Relaxed structures: Hf2CrN3

In Hf2CrN3, one Cr atom in 8 was replaced by Fe or Co. All runs used one cell of 48 atoms, in which the atoms and the lattice relaxed.

Fe substituting for Cr in Hf2CrN3 (P-3m1), 1 in 8, spin-polarized, relaxed in r2SCAN:
{"group": "P3m1", "cell": {"a": 6.319, "c": 14.868}, "sites": [["Cr", "1c", "2/3", "1/3", 0.6611], ["Cr", "3d", 0, 0.5, 0.3393], ["Cr", "3d", 0.166, 0.3319, 0.6614], ["Fe", "1a", 0, 0, 0.337], ["Hf", "1a", 0, 0, 0.8234], ["Hf", "1b", "1/3", "2/3", 0.5046], ["Hf", "1b", "1/3", "2/3", 0.9995], ["Hf", "1c", "2/3", "1/3", 0.1739], ["Hf", "3d", 0.165, 0.33, 0.1794], ["Hf", "3d", 0.3309, 0.1655, 0.498], ["Hf", "3d", 0.3325, 0.1663, 0.9995], ["Hf", "3d", 0.5, 0, 0.8225], ["N", "1a", 0, 0, 0.091], ["N", "1a", 0, 0, 0.5848], ["N", "1b", "1/3", "2/3", 0.2637], ["N", "1b", "1/3", "2/3", 0.7362], ["N", "1c", "2/3", "1/3", 0.4147], ["N", "1c", "2/3", "1/3", 0.9089], ["N", "3d", 0.0043, 0.5022, 0.0906], ["N", "3d", 0.1672, 0.3344, 0.909], ["N", "3d", 0.173, 0.346, 0.4181], ["N", "3d", 0.3329, 0.1665, 0.7365], ["N", "3d", 0.3471, 0.1735, 0.2605], ["N", "3d", 0.5021, 0.0043, 0.5856]]}

Fe substituting for Cr in Hf2CrN3 (P-3m1), 1 in 8, spin-polarized, relaxed in PBEsol:
{"group": "P3m1", "cell": {"a": 6.294, "c": 14.594}, "sites": [["Cr", "1c", "2/3", "1/3", 0.6614], ["Cr", "3d", 0.0007, 0.5003, 0.3395], ["Cr", "3d", 0.1662, 0.3325, 0.6617], ["Fe", "1a", 0, 0, 0.3386], ["Hf", "1a", 0, 0, 0.8183], ["Hf", "1b", "1/3", "2/3", 0.5056], ["Hf", "1b", "1/3", "2/3", 0.9995], ["Hf", "1c", "2/3", "1/3", 0.1779], ["Hf", "3d", 0.0003, 0.5001, 0.8182], ["Hf", "3d", 0.1657, 0.3315, 0.1823], ["Hf", "3d", 0.3315, 0.1657, 0.4987], ["Hf", "3d", 0.3329, 0.1664, 0.9996], ["N", "1a", 0, 0, 0.0914], ["N", "1a", 0, 0, 0.5856], ["N", "1b", "1/3", "2/3", 0.2668], ["N", "1b", "1/3", "2/3", 0.7328], ["N", "1c", "2/3", "1/3", 0.4139], ["N", "1c", "2/3", "1/3", 0.9083], ["N", "3d", 0.0028, 0.5014, 0.0905], ["N", "3d", 0.1668, 0.3336, 0.9084], ["N", "3d", 0.1726, 0.3453, 0.4174], ["N", "3d", 0.3329, 0.1665, 0.7334], ["N", "3d", 0.3437, 0.1719, 0.2636], ["N", "3d", 0.5024, 0.0048, 0.5868]]}

Co substituting for Cr in Hf2CrN3 (P-3m1), 1 in 8, spin-polarized, relaxed in r2SCAN:
{"group": "P3m1", "cell": {"a": 6.318, "c": 14.861}, "sites": [["Co", "1a", 0, 0, 0.3393], ["Cr", "1c", "2/3", "1/3", 0.6613], ["Cr", "3d", 0.0001, 0.5, 0.3393], ["Cr", "3d", 0.1661, 0.3321, 0.6613], ["Hf", "1a", 0, 0, 0.823], ["Hf", "1b", "1/3", "2/3", 0.5061], ["Hf", "1b", "1/3", "2/3", 0.9994], ["Hf", "1c", "2/3", "1/3", 0.1721], ["Hf", "3d", 0.1653, 0.3307, 0.1796], ["Hf", "3d", 0.3311, 0.1655, 0.4978], ["Hf", "3d", 0.3342, 0.1671, 0.9997], ["Hf", "3d", 0.5001, 0.0002, 0.8222], ["N", "1a", 0, 0, 0.0914], ["N", "1a", 0, 0, 0.5843], ["N", "1b", "1/3", "2/3", 0.264], ["N", "1b", "1/3", "2/3", 0.7362], ["N", "1c", "2/3", "1/3", 0.4145], ["N", "1c", "2/3", "1/3", 0.9081], ["N", "3d", 0.0058, 0.5029, 0.091], ["N", "3d", 0.1669, 0.3338, 0.9089], ["N", "3d", 0.1733, 0.3465, 0.4182], ["N", "3d", 0.3328, 0.1664, 0.7364], ["N", "3d", 0.3467, 0.1733, 0.2603], ["N", "3d", 0.5024, 0.0048, 0.5854]]}

Co substituting for Cr in Hf2CrN3 (P-3m1), 1 in 8, spin-polarized, relaxed in PBEsol:
{"group": "P3m1", "cell": {"a": 6.294, "c": 14.581}, "sites": [["Co", "1a", 0, 0, 0.3426], ["Cr", "1c", "2/3", "1/3", 0.6614], ["Cr", "3d", 0.0006, 0.5003, 0.3394], ["Cr", "3d", 0.1662, 0.3324, 0.6617], ["Hf", "1a", 0, 0, 0.818], ["Hf", "1b", "1/3", "2/3", 0.5067], ["Hf", "1b", "1/3", "2/3", 0.9996], ["Hf", "1c", "2/3", "1/3", 0.1764], ["Hf", "3d", 0.0003, 0.5002, 0.8179], ["Hf", "3d", 0.1659, 0.3318, 0.1824], ["Hf", "3d", 0.3316, 0.1658, 0.4984], ["Hf", "3d", 0.3333, 0.1666, 0.9998], ["N", "1a", 0, 0, 0.0917], ["N", "1a", 0, 0, 0.5852], ["N", "1b", "1/3", "2/3", 0.2668], ["N", "1b", "1/3", "2/3", 0.7326], ["N", "1c", "2/3", "1/3", 0.4139], ["N", "1c", "2/3", "1/3", 0.908], ["N", "3d", 0.0034, 0.5017, 0.0909], ["N", "3d", 0.1667, 0.3334, 0.9082], ["N", "3d", 0.1727, 0.3454, 0.417], ["N", "3d", 0.3331, 0.1665, 0.7332], ["N", "3d", 0.3429, 0.1714, 0.2638], ["N", "3d", 0.5026, 0.0051, 0.5864]]}
